Relaxed structures: Na2CdPbO4

In Na2CdPbO4 at 3 GPa, every Cd atom was replaced by Mg or Zn. Each began in the structure of Na2CdPbO4, and the atoms and the lattice relaxed at 3 GPa within its symmetry.

Na2MgPbO4 (I-4m2), at 3 GPa, relaxed in PBEsol:
{"group": "I-4m2", "cell": {"a": 4.513, "c": 9.098}, "sites": [["Mg", "2b", 0, 0, 0.5], ["Na", "2a", 0, 0, 0], ["Na", "2c", 0, 0.5, 0.25], ["O", "4e", 0, 0, 0.2762], ["O", "4f", 0, 0.5, 0.5202], ["Pb", "2d", 0, 0.5, 0.75]]}

Na2ZnPbO4 (I-4m2), at 3 GPa, relaxed in PBEsol:
{"group": "I-4m2", "cell": {"a": 4.563, "c": 8.945}, "sites": [["Na", "2a", 0, 0, 0], ["Na", "2c", 0, 0.5, 0.25], ["O", "4e", 0, 0, 0.2771], ["O", "4f", 0, 0.5, 0.5191], ["Pb", "2d", 0, 0.5, 0.75], ["Zn", "2b", 0, 0, 0.5]]}
